Computed properties of WMo3Se5Te3 (P3m1)

The starting structure is that of MoSe2 (P6_3/mmc), with 3/8 of the Se replaced by Te and 1/4 of the Mo replaced by W in one ordered arrangement.

We optimised the atoms and lattice with plane-wave rVV10 in the DFT code, keeping the symmetry. We then ran the hybrid HSE06 on the result.

Computing times, on virtual CPUs of a shared Intel Xeon (Granite Rapids) server
Method | k-points | One run
rVV10 | 11×11×1 | 2.1 min on 2 CPUs
r2SCAN | 11×11×1 | 2 min on 1 CPU
HSE06 | 6×6×1 | 4.6 min on 2 CPUs
One run is the wall time to compute the 12-atom cell from scratch, at fixed geometry with those k-points, plus any analysis of its bands, orbitals and charges, which differs between methods.

Spin-orbit coupling is left out of the properties listed below, though the crystal holds Te and W. The geometry comes from the rVV10 functional, which tends to make lattice constants too large, by up to about 3%.

data_WMo3Se5Te3
_symmetry_space_group_name_H-M 'P3m1'
_symmetry_Int_Tables_number 156
_cell_length_a 3.444
_cell_length_b 3.444
_cell_length_c 27.104
_cell_angle_alpha 90
_cell_angle_beta 90
_cell_angle_gamma 120
loop_
_atom_site_label
_atom_site_fract_x
_atom_site_fract_y
_atom_site_fract_z
Se1 0 0 0.3148
Se2 0 0 0.9302
Se3 0.3333 0.6667 0.6912
Se4 0 0 0.8078
Se5 0.3333 0.6667 0.5688
Mo1 0 0 0.1222
Mo2 0.3333 0.6667 0.8689
Mo3 0 0 0.63
Te1 0 0 0.4459
Te2 0.3333 0.6667 0.1918
Te3 0.3333 0.6667 0.0528
W1 0.3333 0.6667 0.3757

Property | rVV10 | HSE06
Band gap (eV) | 0.28 | 0.48
Formation energy (eV/atom) | −0.369 | n/a
Volume per atom (Å³) | 23.20 | n/a

The rVV10 gap is so narrow that the bands may be crossed or inverted.